Relaxed structures: NOClF4

In NOClF4 at 3 GPa, every Cl atom was replaced by Br or I. Each began in the structure of NOClF4, and the atoms and the lattice relaxed at 3 GPa within its symmetry.

NOClF4 (I4cm), at 3 GPa, relaxed in r2SCAN+D4 (our DFT code):
{"group": "I4cm", "cell": {"a": 5.958, "c": 9.954}, "sites": [["Cl", "4b", 0, 0.5, 0.1725], ["F", "8c", 0.1459, 0.3541, 0.7953], ["F", "8c", 0.1605, 0.3395, 0.5413], ["N", "4a", 0, 0, 0.4992], ["O", "4a", 0, 0, 0.3912]]}

NOClF4 (I4cm), at 3 GPa, relaxed in SCAN+rVV10 (VASP):
{"group": "I4cm", "cell": {"a": 5.923, "c": 9.72}, "sites": [["Cl", "4b", 0, 0.5, 0.1728], ["F", "8c", 0.1473, 0.3527, 0.7981], ["F", "8c", 0.1602, 0.3398, 0.5397], ["N", "4a", 0, 0, 0.0001], ["O", "4a", 0, 0, 0.3875]]}

NOClF4 (I4cm), at 3 GPa, relaxed in vdW-DF-cx (SIESTA):
{"group": "I4cm", "cell": {"a": 5.913, "c": 10.45}, "sites": [["Cl", "4b", 0, 0.5, 0.1717], ["F", "8c", 0.1517, 0.3483, 0.7909], ["F", "8c", 0.1626, 0.3374, 0.5432], ["N", "4a", 0, 0, 0.0018], ["O", "4a", 0, 0, 0.3942]]}

NOBrF4 (I4cm), at 3 GPa, relaxed in HSE06+D3 (VASP) (doubtful: two programs disagree under rVV10):
{"group": "I4cm", "cell": {"a": 6.063, "c": 10.341}, "sites": [["Br", "4b", 0, 0.5, 0.1723], ["F", "8c", 0.1515, 0.3485, 0.798], ["F", "8c", 0.1627, 0.3373, 0.5422], ["N", "4a", 0, 0, 0.4941], ["O", "4a", 0, 0, 0.3893]]}

NOBrF4 (I4cm), at 3 GPa, relaxed in rVV10 (our DFT code) (doubtful: two programs disagree under rVV10):
{"group": "I4cm", "cell": {"a": 6.059, "c": 10.339}, "sites": [["Br", "4b", 0, 0.5, 0.1735], ["F", "8c", 0.1579, 0.3421, 0.8022], ["F", "8c", 0.1655, 0.3345, 0.5391], ["N", "4a", 0, 0, 0.4926], ["O", "4a", 0, 0, 0.3872]]}

NOBrF4 (I4cm), at 3 GPa, relaxed in r2SCAN+D3(BJ) (our DFT code) (doubtful: two programs disagree under rVV10):
{"group": "I4cm", "cell": {"a": 6.045, "c": 10.146}, "sites": [["Br", "4b", 0, 0.5, 0.1726], ["F", "8c", 0.1538, 0.3462, 0.8016], ["F", "8c", 0.1642, 0.3358, 0.5387], ["N", "4a", 0, 0, 0.4943], ["O", "4a", 0, 0, 0.3885]]}

NOBrF4 (I4cm), at 3 GPa, relaxed in r2SCAN+D4 (our DFT code):
{"group": "I4cm", "cell": {"a": 6.045, "c": 10.145}, "sites": [["Br", "4b", 0, 0.5, 0.1726], ["F", "8c", 0.1537, 0.3463, 0.8016], ["F", "8c", 0.1642, 0.3358, 0.5386], ["N", "4a", 0, 0, 0.4944], ["O", "4a", 0, 0, 0.3885]]}

NOBrF4 (I4cm), at 3 GPa, relaxed in vdW-DF-cx (SIESTA):
{"group": "I4cm", "cell": {"a": 6.007, "c": 10.633}, "sites": [["Br", "4b", 0, 0.5, 0.172], ["F", "8c", 0.1592, 0.3408, 0.7974], ["F", "8c", 0.167, 0.333, 0.5402], ["N", "4a", 0, 0, 0.4971], ["O", "4a", 0, 0, 0.3916]]}

NOIF4 (I4cm), at 3 GPa, relaxed in HSE06+D3 (VASP) (doubtful: two programs disagree under rVV10):
{"group": "I4cm", "cell": {"a": 6.2, "c": 10.657}, "sites": [["F", "8c", 0.1572, 0.3428, 0.8049], ["F", "8c", 0.1679, 0.3321, 0.5384], ["I", "4b", 0, 0.5, 0.1728], ["N", "4a", 0, 0, 0.4892], ["O", "4a", 0, 0, 0.3876]]}

NOIF4 (I4cm), at 3 GPa, relaxed in rVV10 (our DFT code) (doubtful: two programs disagree under rVV10):
{"group": "I4cm", "cell": {"a": 6.177, "c": 10.708}, "sites": [["F", "8c", 0.1635, 0.3365, 0.8083], ["F", "8c", 0.1712, 0.3288, 0.5356], ["I", "4b", 0, 0.5, 0.1739], ["N", "4a", 0, 0, 0.4881], ["O", "4a", 0, 0, 0.3863]]}

NOIF4 (I4cm), at 3 GPa, relaxed in r2SCAN+D3(BJ) (our DFT code) (doubtful: two programs disagree under rVV10):
{"group": "I4cm", "cell": {"a": 6.173, "c": 10.488}, "sites": [["F", "8c", 0.1591, 0.3409, 0.8087], ["F", "8c", 0.1692, 0.3308, 0.5347], ["I", "4b", 0, 0.5, 0.1731], ["N", "4a", 0, 0, 0.4892], ["O", "4a", 0, 0, 0.3868]]}

NOIF4 (I4cm), at 3 GPa, relaxed in r2SCAN+D4 (our DFT code):
{"group": "I4cm", "cell": {"a": 6.175, "c": 10.49}, "sites": [["F", "8c", 0.1591, 0.3409, 0.8087], ["F", "8c", 0.1692, 0.3308, 0.5347], ["I", "4b", 0, 0.5, 0.1731], ["N", "4a", 0, 0, 0.4892], ["O", "4a", 0, 0, 0.3869]]}

NOIF4 (I4cm), at 3 GPa, relaxed in SCAN+rVV10 (VASP):
{"group": "I4cm", "cell": {"a": 6.144, "c": 10.297}, "sites": [["F", "8c", 0.1596, 0.3404, 0.8109], ["F", "8c", 0.1711, 0.3289, 0.5332], ["I", "4b", 0, 0.5, 0.1731], ["N", "4a", 0, 0, 0.4905], ["O", "4a", 0, 0, 0.3842]]}

NOIF4 (I4cm), at 3 GPa, relaxed in vdW-DF-cx (SIESTA):
{"group": "I4cm", "cell": {"a": 6.125, "c": 11.027}, "sites": [["F", "8c", 0.1663, 0.3337, 0.8042], ["F", "8c", 0.1739, 0.3261, 0.5363], ["I", "4b", 0, 0.5, 0.1726], ["N", "4a", 0, 0, 0.492], ["O", "4a", 0, 0, 0.3902]]}
